Relaxed structures: HfZrMoIr

Films of HfZrMoIr with (110) faces were cut to different thicknesses. Each has the bulk's composition, and bare surfaces. The in-plane lattice was held at the bulk's, and all atoms relaxed.

The (110) surface of HfZrMoIr (F-43m), 4.6 Å film, relaxed in r2SCAN:
8
Lattice="6.5632 0 0 0 4.6409 0 0 0 15.3011" pbc="T T F"
Mo 4.891 0 6.522
Zr 0.034 2.32 6.481
Hf 3.246 2.32 6.567
Ir 1.674 0 6.709
Ir 4.956 2.32 8.592
Hf 6.527 0 8.734
Zr 3.316 0 8.821
Mo 1.609 2.32 8.779

The (110) surface of HfZrMoIr (F-43m), 4.6 Å film, relaxed in PBEsol:
8
Lattice="6.5115 0 0 0 4.6043 0 0 0 15.3011" pbc="T T F"
Zr 0.032 2.302 6.49
Mo 4.855 0 6.557
Hf 3.222 2.302 6.564
Ir 1.658 0 6.705
Ir 4.914 2.302 8.596
Hf 6.478 0 8.737
Mo 1.599 2.302 8.744
Zr 3.288 0 8.811

The (110) surface of HfZrMoIr (F-43m), 6.9 Å film, relaxed in r2SCAN:
12
Lattice="6.5632 0 0 0 4.6409 0 0 0 17.6021" pbc="T T F"
Mo 4.913 0 6.482
Zr 0.022 2.32 6.48
Hf 3.261 2.32 6.518
Ir 1.651 0 6.672
Zr 3.299 0 8.801
Hf 6.549 0 8.801
Mo 1.632 2.32 8.801
Ir 4.925 2.32 8.801
Ir 1.651 0 10.93
Mo 4.913 0 11.12
Zr 0.022 2.32 11.122
Hf 3.261 2.32 11.084

The (110) surface of HfZrMoIr (F-43m), 6.9 Å film, relaxed in PBEsol:
12
Lattice="6.5115 0 0 0 4.6043 0 0 0 17.6021" pbc="T T F"
Mo 4.873 0 6.524
Zr 0.021 2.302 6.495
Hf 3.237 2.302 6.527
Ir 1.636 0 6.679
Zr 3.274 0 8.801
Hf 6.497 0 8.801
Mo 1.621 2.302 8.801
Ir 4.888 2.302 8.801
Ir 1.636 0 10.923
Mo 4.873 0 11.078
Zr 0.021 2.302 11.108
Hf 3.237 2.302 11.075

The (110) surface of HfZrMoIr (F-43m), 9.2 Å film, relaxed in r2SCAN:
16
Lattice="6.5632 0 0 0 4.6409 0 0 0 19.9032" pbc="T T F"
Mo 4.908 0 6.481
Zr 0.022 2.32 6.471
Hf 3.258 2.32 6.525
Ir 1.656 0 6.653
Zr 3.291 0 8.798
Hf 6.555 0 8.775
Mo 1.636 2.32 8.79
Ir 4.926 2.32 8.767
Ir 1.644 0 11.136
Mo 4.918 0 11.113
Zr 0.009 2.32 11.105
Hf 3.273 2.32 11.128
Ir 4.938 2.32 13.25
Zr 3.304 0 13.432
Hf 6.54 0 13.379
Mo 1.626 2.32 13.422

The (110) surface of HfZrMoIr (F-43m), 9.2 Å film, relaxed in PBEsol:
16
Lattice="6.5115 0 0 0 4.6043 0 0 0 19.9032" pbc="T T F"
Mo 4.87 0 6.54
Zr 0.02 2.302 6.495
Hf 3.235 2.302 6.539
Ir 1.641 0 6.671
Zr 3.265 0 8.805
Hf 6.503 0 8.787
Mo 1.624 2.302 8.789
Ir 4.888 2.302 8.78
Ir 1.632 0 11.123
Mo 4.88 0 11.114
Zr 0.009 2.302 11.099
Hf 3.248 2.302 11.116
Ir 4.897 2.302 13.233
Zr 3.276 0 13.408
Hf 6.491 0 13.364
Mo 1.614 2.302 13.364

The (110) surface of HfZrMoIr (F-43m), 11.5 Å film, relaxed in r2SCAN:
20
Lattice="6.5632 0 0 0 4.6409 0 0 0 22.2042" pbc="T T F"
Mo 4.909 0 6.448
Zr 0.012 2.32 6.472
Hf 3.267 2.32 6.515
Ir 1.656 0 6.644
Zr 3.29 0 8.795
Hf 6.557 0 8.783
Mo 1.636 2.32 8.777
Ir 4.926 2.32 8.753
Ir 1.641 0 11.102
Mo 4.925 0 11.102
Zr 0.006 2.32 11.102
Hf 3.273 2.32 11.102
Zr 3.29 0 13.409
Hf 6.557 0 13.421
Mo 1.636 2.32 13.427
Ir 4.926 2.32 13.451
Ir 1.656 0 15.56
Zr 0.012 2.32 15.733
Hf 3.267 2.32 15.689
Mo 4.909 0 15.756

The (110) surface of HfZrMoIr (F-43m), 11.5 Å film, relaxed in PBEsol:
20
Lattice="6.5115 0 0 0 4.6043 0 0 0 22.2042" pbc="T T F"
Mo 4.872 0 6.518
Zr 0.011 2.302 6.502
Hf 3.242 2.302 6.539
Ir 1.64 0 6.674
Zr 3.265 0 8.811
Hf 6.504 0 8.802
Mo 1.624 2.302 8.789
Ir 4.888 2.302 8.773
Ir 1.628 0 11.102
Mo 4.885 0 11.102
Zr 0.005 2.302 11.102
Hf 3.249 2.302 11.102
Zr 3.265 0 13.393
Hf 6.504 0 13.402
Mo 1.624 2.302 13.415
Ir 4.888 2.302 13.431
Ir 1.64 0 15.531
Mo 4.872 0 15.686
Zr 0.011 2.302 15.703
Hf 3.242 2.302 15.665
